Crystal record: V3CrP3 (C2/m)

The starting structure is that of V4As3 (C2/m), with the V on one of its sites replaced by Cr, and As replaced by P.

VASP relaxed the atoms and the lattice in PBE, with PBE PAW potentials (P, V_pv, Cr_pv), a 520 eV cutoff, Gaussian smearing of 0.1 eV and 8×8×3 k-points along the computed cell's own vectors. The spins are collinear and spin–orbit coupling is left out, so no moment has an orbital part. An atom's moment is the part within a sphere round it, so the atoms' moments needn't add up to the cell's.

Computing times, on virtual CPUs of a shared server
Method | k-points | Work | Runs | Total CPU time
PBE (VASP) | 8×8×3 | 1 cell of 14 atoms, relaxed | 7 | 11 h
A total includes any relaxation, mostly from another method's geometry, and further runs for band edges, spin states, other properties or references, whose cells and meshes can differ.

The PBE formation energy is against the pure elements, each relaxed by the same method, and has no fitted corrections. In a test on known compounds, such values lay typically 0.05 eV per atom from measured enthalpies, and over 0.18 in one case of ten. It doesn't show whether the crystal is stable against other compounds.

The crystal is monoclinic (C2/m). Its 14-atom cell in JSON:
{"lattice_angstrom": [[0.0, -3.1449, 0.0], [-6.6415, 1.5724, -0.1838], [1.5647, 0.0, -8.5827]], "species": ["P", "P", "P", "P", "P", "P", "V", "V", "V", "V", "V", "V", "Cr", "Cr"], "fractional": [[0.8237, 0.6474, 0.3407], [0.1763, 0.3526, 0.6593], [0.3662, 0.7325, 0.0168], [0.6338, 0.2675, 0.9832], [0.0724, 0.1448, 0.2623], [0.9276, 0.8552, 0.7377], [0.2253, 0.4507, 0.1584], [0.7747, 0.5493, 0.8416], [0.6582, 0.3164, 0.4445], [0.3418, 0.6836, 0.5555], [0.0, 0.0, 0.0], [0.0, 0.0, 0.5], [0.4425, 0.885, 0.2698], [0.5575, 0.115, 0.7302]]}

Spin moments in μB, in the same order of atoms:
PBE: 0.00 0.00 0.00 0.00 0.00 0.00 0.00 0.00 0.00 0.00 0.00 0.00 0.00 0.00

Net spin moment of the 14-atom cell: PBE gives 0.00 μB
Formation energy: PBE gives −0.760 eV/atom
Volume: PBE gives 12.87 Å³ per atom

In PBE the state given has no atom with a moment of 0.1 μB or more, and no gap or one of under 0.1 eV. Its spins started with sizes of 2.5 μB on V and 3 μB on Cr. The crystal was first relaxed from a start with parallel spins, and two other patterns of signs were then tried at that geometry. Both ended with much the same moments as the first. An order that wasn't tried may lie lower. The relaxation kept the symmetry of the atoms and their starting spins. Any distortions of under 0.02 Å were then averaged out.